Relaxed structures: CaMgSb2

The outermost plane of Mg on both faces of a (100) film of CaMgSb2 was replaced by Li, Zn or Cd. The film has 16 atoms in its cell. They relaxed, at the in-plane lattice that an earlier step gave it.

A (100) film of CaMgSb2, about 9 Å thick ({100} on the underlying tetragonal axes), relaxed in PBEsol:
16
Lattice="4.3712 0 0 0 11.1542 0 0 0 19.5438" pbc="T T F"
Sb 3.278 3.688 6.429
Mg 1.093 5.317 6.444
Sb 1.093 0.01 6.618
Ca 3.278 8.685 6.875
Sb 3.278 0.038 8.581
Ca 1.093 2.494 8.609
Mg 3.278 5.48 8.596
Sb 1.093 7.367 8.617
Sb 3.278 3.787 10.927
Mg 1.093 5.674 10.948
Ca 3.278 8.66 10.935
Sb 1.093 11.116 10.963
Ca 1.093 2.469 12.669
Sb 3.278 11.144 12.925
Mg 3.278 5.837 13.1
Sb 1.093 7.466 13.114

A (100) film of CaMgSb2, about 9 Å thick ({100} on the underlying tetragonal axes), with Li for the outermost Mg, relaxed in PBEsol:
16
Lattice="4.3712 0 0 0 11.1542 0 0 0 19.6963" pbc="T T F"
Li 1.093 5.217 6.441
Sb 3.278 3.519 6.563
Sb 1.093 0.064 6.751
Ca 3.278 8.633 6.96
Mg 3.278 5.408 8.596
Sb 1.093 7.268 8.606
Sb 3.278 11.137 8.68
Ca 1.093 2.573 8.761
Ca 3.278 8.581 10.935
Sb 1.093 0.018 11.016
Sb 3.278 3.886 11.091
Mg 1.093 5.746 11.1
Ca 1.093 2.521 12.736
Sb 3.278 11.09 12.945
Sb 1.093 7.635 13.133
Li 3.278 5.937 13.255

A (100) film of CaMgSb2, about 9 Å thick ({100} on the underlying tetragonal axes), with Zn for the outermost Mg, relaxed in PBEsol:
16
Lattice="4.3712 0 0 0 11.1542 0 0 0 19.6963" pbc="T T F"
Sb 3.278 4.51 6.165
Sb 1.093 11.018 6.659
Ca 3.278 8.492 6.942
Zn 1.093 5.68 6.964
Ca 1.093 2.514 8.441
Sb 3.278 11.13 8.622
Mg 3.278 5.647 8.753
Sb 1.093 7.571 9.005
Sb 3.278 3.583 10.691
Mg 1.093 5.507 10.943
Sb 1.093 0.025 11.074
Ca 3.278 8.641 11.256
Zn 3.278 5.474 12.732
Ca 1.093 2.662 12.755
Sb 3.278 0.136 13.038
Sb 1.093 6.644 13.532

A (100) film of CaMgSb2, about 9 Å thick ({100} on the underlying tetragonal axes), with Cd for the outermost Mg, relaxed in PBEsol:
16
Lattice="4.3712 0 0 0 11.1542 0 0 0 19.6963" pbc="T T F"
Sb 3.278 3.757 6.379
Cd 1.093 5.395 6.668
Sb 1.093 11.13 6.68
Ca 3.278 8.618 6.94
Sb 3.278 -0.001 8.642
Ca 1.093 2.477 8.645
Mg 3.278 5.509 8.662
Sb 1.093 7.449 8.81
Sb 3.278 3.705 10.886
Mg 1.093 5.645 11.034
Sb 1.093 0.001 11.054
Ca 3.278 8.677 11.052
Ca 1.093 2.537 12.756
Sb 3.278 0.024 13.016
Cd 3.278 5.759 13.028
Sb 1.093 7.397 13.317
